Relaxed structures: CoBi2O6

A uniaxial stress strained CoBi2O6 along [0001]. Positive strain is tensile. The atoms and the rest of the lattice relaxed, so that the only stress is the imposed one.

CoBi2O6 (P-31m), +0.8% uniaxial strain along [0001], spin-polarized, relaxed in r2SCAN (doubtful: two programs disagree under PBEsol):
{"group": "P-31m", "cell": {"a": 5.444, "c": 4.422}, "sites": [["Bi", "2d", "1/3", "2/3", 0.5], ["Co", "1a", 0, 0, 0], ["O", "6k", 0, 0.3335, 0.2474]]}

CoBi2O6 (P-31m), +0.8% uniaxial strain along [0001], spin-polarized, relaxed in PBEsol (doubtful: two programs disagree under PBEsol):
{"group": "P-31m", "cell": {"a": 5.445, "c": 4.317}, "sites": [["Bi", "2d", "1/3", "2/3", 0.5], ["Co", "1a", 0, 0, 0], ["O", "6k", 0, 0.3117, 0.2337]]}

CoBi2O6 (P-31m), +0.8% uniaxial strain along [0001], spin-polarized, relaxed in r2SCAN+rVV10:
{"group": "P-31m", "cell": {"a": 5.435, "c": 4.377}, "sites": [["Bi", "2d", "1/3", "2/3", 0.5], ["Co", "1a", 0, 0, 0], ["O", "6k", 0, 0.3325, 0.2455]]}

CoBi2O6 (P-31m), +0.8% uniaxial strain along [0001], spin-polarized, relaxed in HSE06:
{"group": "P-31m", "cell": {"a": 5.417, "c": 4.517}, "sites": [["Bi", "2d", "1/3", "2/3", 0.5], ["Co", "1a", 0, 0, 0], ["O", "6k", 0, 0.3419, 0.2556]]}

CoBi2O6 (P-31m), +1.6% uniaxial strain along [0001], spin-polarized, relaxed in r2SCAN (doubtful: two programs disagree under PBEsol):
{"group": "P-31m", "cell": {"a": 5.435, "c": 4.457}, "sites": [["Bi", "2d", "1/3", "2/3", 0.5], ["Co", "1a", 0, 0, 0], ["O", "6k", 0, 0.3337, 0.2482]]}

CoBi2O6 (P-31m), +1.6% uniaxial strain along [0001], spin-polarized, relaxed in PBEsol (doubtful: two programs disagree under PBEsol):
{"group": "P-31m", "cell": {"a": 5.44, "c": 4.351}, "sites": [["Bi", "2d", "1/3", "2/3", 0.5], ["Co", "1a", 0, 0, 0], ["O", "6k", 0, 0.3147, 0.2355]]}

CoBi2O6 (P-31m), +1.6% uniaxial strain along [0001], spin-polarized, relaxed in r2SCAN+rVV10:
{"group": "P-31m", "cell": {"a": 5.426, "c": 4.411}, "sites": [["Bi", "2d", "1/3", "2/3", 0.5], ["Co", "1a", 0, 0, 0], ["O", "6k", 0, 0.3327, 0.2462]]}

CoBi2O6 (P-31m), +1.6% uniaxial strain along [0001], spin-polarized, relaxed in HSE06:
{"group": "P-31m", "cell": {"a": 5.41, "c": 4.552}, "sites": [["Bi", "2d", "1/3", "2/3", 0.5], ["Co", "1a", 0, 0, 0], ["O", "6k", 0, 0.342, 0.2565]]}

CoBi2O6 (P-31m), +2.4% uniaxial strain along [0001], spin-polarized, relaxed in r2SCAN (doubtful: two programs disagree under PBEsol):
{"group": "P-31m", "cell": {"a": 5.426, "c": 4.492}, "sites": [["Bi", "2d", "1/3", "2/3", 0.5], ["Co", "1a", 0, 0, 0], ["O", "6k", 0, 0.334, 0.249]]}

CoBi2O6 (P-31m), +2.4% uniaxial strain along [0001], spin-polarized, relaxed in PBEsol (doubtful: two programs disagree under PBEsol):
{"group": "P-31m", "cell": {"a": 5.43, "c": 4.386}, "sites": [["Bi", "2d", "1/3", "2/3", 0.5], ["Co", "1a", 0, 0, 0], ["O", "6k", 0, 0.3151, 0.2362]]}

CoBi2O6 (P-31m), +2.4% uniaxial strain along [0001], spin-polarized, relaxed in r2SCAN+rVV10:
{"group": "P-31m", "cell": {"a": 5.416, "c": 4.446}, "sites": [["Bi", "2d", "1/3", "2/3", 0.5], ["Co", "1a", 0, 0, 0], ["O", "6k", 0, 0.3329, 0.247]]}

CoBi2O6 (P-31m), +2.4% uniaxial strain along [0001], spin-polarized, relaxed in HSE06:
{"group": "P-31m", "cell": {"a": 5.403, "c": 4.588}, "sites": [["Bi", "2d", "1/3", "2/3", 0.5], ["Co", "1a", 0, 0, 0], ["O", "6k", 0, 0.3422, 0.2573]]}

CoBi2O6 (P-31m), +2.4% uniaxial strain along [0001], other dimensions held, spin-polarized, relaxed in r2SCAN (doubtful: two programs disagree under PBEsol):
{"group": "P-31m", "cell": {"a": 5.454, "c": 4.492}, "sites": [["Bi", "2d", "1/3", "2/3", 0.5], ["Co", "1a", 0, 0, 0], ["O", "6k", 0, 0.3345, 0.2497]]}

CoBi2O6 (P-31m), +2.4% uniaxial strain along [0001], other dimensions held, spin-polarized, relaxed in PBEsol (doubtful: two programs disagree under PBEsol):
{"group": "P-31m", "cell": {"a": 5.428, "c": 4.386}, "sites": [["Bi", "2d", "1/3", "2/3", 0.5], ["Co", "1a", 0, 0, 0], ["O", "6k", 0, 0.3155, 0.2364]]}

CoBi2O6 (P-31m), +2.4% uniaxial strain along [0001], other dimensions held, spin-polarized, relaxed in r2SCAN+rVV10:
{"group": "P-31m", "cell": {"a": 5.445, "c": 4.446}, "sites": [["Bi", "2d", "1/3", "2/3", 0.5], ["Co", "1a", 0, 0, 0], ["O", "6k", 0, 0.3335, 0.2478]]}

CoBi2O6 (P-31m), +2.4% uniaxial strain along [0001], other dimensions held, spin-polarized, relaxed in HSE06:
{"group": "P-31m", "cell": {"a": 5.423, "c": 4.588}, "sites": [["Bi", "2d", "1/3", "2/3", 0.5], ["Co", "1a", 0, 0, 0], ["O", "6k", 0, 0.3426, 0.2579]]}
